Relaxed structures: Ga5AlN4As2

Shear strain was applied to Ga5AlN4As2 between [0001] and [1-100]. The strain is the decrease of the right angle between them, in hundredths of a radian. Indices refer to the conventional cell of the ordered crystal (P3m1). Only the atoms relaxed in the strained cells.

Ga5AlN4As2 (P3m1), relaxed in r2SCAN (GPAW):
{"group": "P3m1", "cell": {"a": 3.442, "c": 17.308}, "sites": [["Al", "1b", "1/3", "2/3", 0.298], ["As", "1c", "2/3", "1/3", 0.3665], ["As", "1c", "2/3", "1/3", 0.723], ["Ga", "1b", "1/3", "2/3", 0.011], ["Ga", "1b", "1/3", "2/3", 0.6535], ["Ga", "1c", "2/3", "1/3", 0.1563], ["Ga", "1c", "2/3", "1/3", 0.5075], ["Ga", "1c", "2/3", "1/3", 0.8658], ["N", "1b", "1/3", "2/3", 0.1893], ["N", "1b", "1/3", "2/3", 0.54], ["N", "1b", "1/3", "2/3", 0.8967], ["N", "1c", "2/3", "1/3", 0.0425]]}

Ga5AlN4As2 (P3m1), +0.75% shear strain between [0001] and [1-100], relaxed in PBEsol (VASP):
{"group": "Cm", "cell": {"a": 5.886, "b": 3.398, "c": 17.472, "beta": 90.43}, "sites": [["Al", "2a", 0.1693, 0.5, 0.2947], ["As", "2a", 0.3342, 0, 0.7246], ["As", "2a", 0.3373, 0, 0.3683], ["Ga", "2a", 0.1661, 0.5, 0.0104], ["Ga", "2a", 0.1662, 0.5, 0.6525], ["Ga", "2a", 0.3308, 0, 0.8672], ["Ga", "2a", 0.3309, 0, 0.5096], ["Ga", "2a", 0.3343, 0, 0.1543], ["N", "2a", 0.1647, 0.5, 0.8976], ["N", "2a", 0.1649, 0.5, 0.5412], ["N", "2a", 0.1681, 0.5, 0.1872], ["N", "2a", 0.3333, 0, 0.0423]]}

Ga5AlN4As2 (P3m1), +1.5% shear strain between [0001] and [1-100], relaxed in PBEsol (VASP):
{"group": "Cm", "cell": {"a": 5.887, "b": 3.398, "c": 17.472, "beta": 90.86}, "sites": [["Al", "2a", 0.1712, 0.5, 0.2948], ["As", "2a", 0.3358, 0, 0.7246], ["As", "2a", 0.3405, 0, 0.3683], ["Ga", "2a", 0.1651, 0.5, 0.0104], ["Ga", "2a", 0.1666, 0.5, 0.6525], ["Ga", "2a", 0.328, 0, 0.8672], ["Ga", "2a", 0.3296, 0, 0.5095], ["Ga", "2a", 0.3347, 0, 0.1544], ["N", "2a", 0.1625, 0.5, 0.8976], ["N", "2a", 0.1643, 0.5, 0.5411], ["N", "2a", 0.1691, 0.5, 0.1873], ["N", "2a", 0.3327, 0, 0.0424]]}

Ga5AlN4As2 (P3m1), +2.25% shear strain between [0001] and [1-100], relaxed in PBEsol (VASP):
{"group": "Cm", "cell": {"a": 5.887, "b": 3.398, "c": 17.473, "beta": 91.29}, "sites": [["Al", "2a", 0.1732, 0.5, 0.2948], ["As", "2a", 0.3371, 0, 0.7247], ["As", "2a", 0.3438, 0, 0.3684], ["Ga", "2a", 0.1641, 0.5, 0.0104], ["Ga", "2a", 0.1667, 0.5, 0.6525], ["Ga", "2a", 0.3252, 0, 0.8671], ["Ga", "2a", 0.3282, 0, 0.5094], ["Ga", "2a", 0.3353, 0, 0.1544], ["N", "2a", 0.1604, 0.5, 0.8976], ["N", "2a", 0.1635, 0.5, 0.5411], ["N", "2a", 0.1702, 0.5, 0.1873], ["N", "2a", 0.3323, 0, 0.0424]]}

Ga5AlN4As2 (P3m1), +2.25% shear strain between [0001] and [1-100], relaxed in r2SCAN (GPAW):
{"group": "Cm", "cell": {"a": 5.962, "b": 3.442, "c": 17.311, "beta": 91.29}, "sites": [["Al", "2a", 0.1706, 0.5, 0.298], ["As", "2a", 0.3375, 0, 0.7231], ["As", "2a", 0.3407, 0, 0.3665], ["Ga", "2a", 0.1643, 0.5, 0.0109], ["Ga", "2a", 0.1678, 0.5, 0.6535], ["Ga", "2a", 0.3269, 0, 0.8658], ["Ga", "2a", 0.3304, 0, 0.5075], ["Ga", "2a", 0.3341, 0, 0.1563], ["N", "2a", 0.1617, 0.5, 0.8966], ["N", "2a", 0.1653, 0.5, 0.54], ["N", "2a", 0.1688, 0.5, 0.1893], ["N", "2a", 0.3321, 0, 0.0424]]}
